Crystal record: La2Ni2Ga3Al (Cmmm)

The starting structure is that of LaNiGa2 (Cmmm), with 1/4 of the Ga replaced by Al in one ordered arrangement.

Structure relaxed by PBE in a DFT program. Also run on that structure: r2SCAN. Relaxed separately: the machine-learned potential MACE-MPA-0.

Computing times, on virtual CPUs of a shared Intel Xeon (Granite Rapids) server
Method | k-points | One run
PBE | 9×9×9 | 1.7 min on 4 CPUs
r2SCAN | 9×9×9 | 3.7 min on 1 CPU
MACE-MPA-0 | n/a | under 1 s on 1 CPU
One run is the wall time to compute the 8-atom cell from scratch, at fixed geometry with those k-points, plus any analysis of its bands, orbitals and charges, which differs between methods.

The density of states is a broadened average over interpolated bands, and can be 20% or more from the value at the Fermi level itself. The properties listed below are for a state with no moment on Ni.

Property | PBE | MACE-MPA-0 | r2SCAN
Formation energy (eV/atom) | −0.629 | −0.644 | n/a
Volume per atom (Å³) | 20.11 | 20.05 | n/a
Bulk modulus (GPa) | 83 | 75 | n/a
Density of states at E_F (states/eV per atom) | 0.75 | n/a | 0.67
Shear modulus (GPa) | 44 | 41 | n/a
Highest phonon at Γ (cm⁻¹) | 324 | 300 | n/a

It has no band gap in PBE, and the states at the Fermi level are mainly La d and Ga p.

At 0 K, PBE finds no imaginary vibration at the zone centre.

The crystal is orthorhombic (Cmmm). Its primitive cell in fractional coordinates:
a, b, c = 4.239, 4.268, 9.138 Å; α, β, γ = 90°, 76.59°, 90°
Al 0 0.5 0
Ni 0.572 0.5 0.8561
Ni 0.428 0.5 0.1439
Ga 0.5 0 0
Ga 0.7088 0.5 0.5824
Ga 0.2912 0.5 0.4176
La 0.858 0 0.2839
La 0.142 0 0.7161